Orthorhombic TaCoSi from first principles

The starting structure is Materials Project mp-1102650.

VASP relaxed the atoms and the lattice in PBE, with PBE PAW potentials (Si, Co, Ta_pv), a 520 eV cutoff, Gaussian smearing of 0.1 eV and 4×7×4 k-points along the computed cell's own vectors. The spins are collinear and spin–orbit coupling is left out, so no moment has an orbital part. An atom's moment is the part within a sphere round it, so the atoms' moments needn't add up to the cell's.

Computing times, on virtual CPUs of a shared Intel Xeon server
Method | k-points | Work | Runs | Total CPU time
PBE (VASP) | 4×7×4 | 1 cell of 12 atoms, relaxed | 6 | 2.4 h
A total includes any relaxation, mostly from another method's geometry, and further runs for band edges, spin states, other properties or references, whose cells and meshes can differ.

The PBE formation energy is against the pure elements, each relaxed by the same method, and has no fitted corrections. In a test on known compounds, such values lay typically 0.05 eV per atom from measured enthalpies, and over 0.18 in one case of ten. It doesn't show whether the crystal is stable against other compounds.

Net spin moment of the 12-atom cell: PBE gives 0.00 μB
Formation energy: PBE gives −0.722 eV/atom
Volume: PBE gives 13.32 Å³ per atom

In PBE the state given has no atom with a moment of 0.1 μB or more, and no gap or one of under 0.1 eV. Its spins started with sizes of 2.5 μB on Co. The crystal was first relaxed from a start with parallel spins, and two other patterns of signs were then tried at that geometry. Both ended with much the same moments as the first. An order that wasn't tried may lie lower. The relaxation kept the symmetry of the atoms and their starting spins. Any distortions of under 0.02 Å were then averaged out.

The crystal is orthorhombic (Pnma). Its 12-atom cell in fractional coordinates:
a, b, c = 6.216, 3.656, 7.034 Å; α, β, γ = 90°, 90°, 90°
Si 0.775 0.25 0.3821
Si 0.275 0.25 0.1179
Si 0.225 0.75 0.6179
Si 0.725 0.75 0.8821
Co 0.1414 0.25 0.4362
Co 0.6414 0.25 0.0638
Co 0.8586 0.75 0.5638
Co 0.3586 0.75 0.9362
Ta 0.0204 0.25 0.8205
Ta 0.5204 0.25 0.6795
Ta 0.9796 0.75 0.1795
Ta 0.4796 0.75 0.3205

Spin moments in μB, in the same order of atoms:
PBE: 0.00 0.00 0.00 0.00 0.00 0.00 0.00 0.00 0.00 0.00 0.00 0.00